Computed properties of Ni4AgIn (Cmmm)

Ni4AgIn was derived from Au4AgIn (C2/m) by replacing Au by Ni.

Method
Our DFT code relaxed the cell in PBEsol, with our DFT code's soft PAW datasets, plane waves to 420 eV, Gaussian smearing of 0.1 eV. A copy was also relaxed with the hybrid HSE06 (our DFT code), the machine-learned potential MACE-MPA-0 and r2SCAN (our DFT code).

Computing times, on virtual CPUs of a shared AMD EPYC server
Method | k-points | One run
PBEsol (our DFT code) | 9×9×8 | 37 s on 1 CPU
r2SCAN (our DFT code) | 9×9×8 | 43 s on 1 CPU
OFR2 (VASP) | 9×9×8 | not given
HSE06 (our DFT code) | 7×7×7 | 49 s on 4 CPUs
MACE-MPA-0 | n/a | under 1 s on 1 CPU
One run is the wall time to compute the 6-atom cell from scratch, at fixed geometry with those k-points, plus any analysis of its bands, orbitals and charges, which differs between methods.

The cell's proportions changed by 68% as it relaxed. The properties listed below are for a state with no moment on Ni. HSE06 tends to make a metal's bands too wide and its moments too large, so a GGA is often nearer to measurement. The density of states is a broadened average over interpolated bands, and can be 20% or more from the value at the Fermi level itself.

Structure
data_Ni4AgIn
_symmetry_space_group_name_H-M 'Cmmm'
_symmetry_Int_Tables_number 65
_cell_length_a 3.889
_cell_length_b 10.208
_cell_length_c 3.878
_cell_angle_alpha 90
_cell_angle_beta 90
_cell_angle_gamma 90
loop_
_atom_site_label
_atom_site_fract_x
_atom_site_fract_y
_atom_site_fract_z
Ag1 0 0 0
In1 0 0.5 0.5
Ni1 0 0.3186 0
Ni2 0 0.1806 0.5

Properties
Property | PBEsol | HSE06 | MACE-MPA-0 | r2SCAN
Formation energy (eV/atom) | 0.049 | 0.164 | 0.072 | 0.107
Volume per atom (Å³) | 12.83 | 13.06 | 13.52 | 13.00
Bulk modulus (GPa) | 171 | 154 | 134 | 164
Density of states at E_F (states/eV per atom) | 1.27 | 0.52 | n/a | 1.23
Shear modulus (GPa) | 57 | 49 | 47 | 53
Debye temperature from elasticity (K) | 343 | 321 | 314 | 332
Highest phonon at Γ (cm⁻¹) | 248 | 222 | 222 | 240

It has no band gap in PBEsol, and the states at the Fermi level are mainly Ni d. It has none in HSE06 either. The hybrid HISS+SOC in our DFT code has no result, as it relaxes the crystal to another structure.

Stability
At 0 K, PBEsol finds no imaginary vibration at the zone centre. In PBEsol it is unstable against its elements.